Relaxed structures: CdSnAs2

One point defect at a time was put into CdSnAs2: Cd-on-As antisite; Cd vacancy. The perfect cell has 32 atoms. Its lattice was held, and the atoms relaxed.

A neutral Cd-on-As antisite in CdSnAs2 (I-42d), 32-atom cell, relaxed in PBEsol (VASP):
32
Lattice="6.1107 -6.1107 0 -6.1107 -6.1107 0 0 6.1107 -12.0082" pbc="T T T"
Cd 0.029 5.986 -11.946
As 1.634 -1.503 -10.568
As -1.402 1.471 -10.604
As -1.489 -4.637 -10.485
As -4.462 -1.566 -10.476
Cd -0.145 -2.794 -9.206
Sn -3.007 0.097 -9.05
Cd 0.024 3.041 -9.057
Sn 3.066 -0.002 -8.968
Cd 1.528 -4.295 -7.505
As -1.586 -1.511 -7.487
As 4.642 -1.51 -7.524
As 1.528 1.52 -7.505
Sn -0.048 -6.013 -5.96
Cd -3.079 -3.069 -5.953
Sn -0.011 -0.002 -6.042
Cd 3.201 -2.794 -5.804
As 1.406 -7.676 -4.534
As 4.544 -4.637 -4.525
As -1.653 -4.64 -4.406
As 1.421 -1.503 -4.442
Cd 3.026 -6.235 -3.064
Sn -0.025 -9.234 -2.998
Sn -0.057 -3.125 -2.993
Cd -3.141 -6.161 -2.867
As 1.588 -4.596 -1.591
As -1.528 -7.707 -1.501
As -1.528 -1.56 -1.501
As -4.643 -4.596 -1.411
Cd 0.085 -6.161 -0.135
Sn -2.998 -3.125 -0.009
Sn 3.08 -3.123 -0.004

A neutral Cd vacancy in CdSnAs2 (I-42d), 32-atom cell, relaxed in PBEsol (VASP):
{"group": "I-4", "cell": {"a": 8.642, "c": 24.016}, "sites": [["As", "8g", 0.0003, 0.7469, 0.4367], ["As", "8g", 0.0011, 0.2472, 0.187], ["As", "8g", 0.0021, 0.253, 0.6846], ["As", "8g", 0.0087, 0.2231, 0.9498], ["Cd", "2b", 0, 0, 0.5], ["Cd", "2c", 0, 0.5, 0.25], ["Cd", "2d", 0, 0.5, 0.75], ["Cd", "8g", 0.2317, 0.7534, 0.8807], ["Sn", "4e", 0, 0, 0.2528], ["Sn", "4f", 0, 0.5, 0.5019], ["Sn", "8g", 0.2413, 0.2486, 0.8776]]}
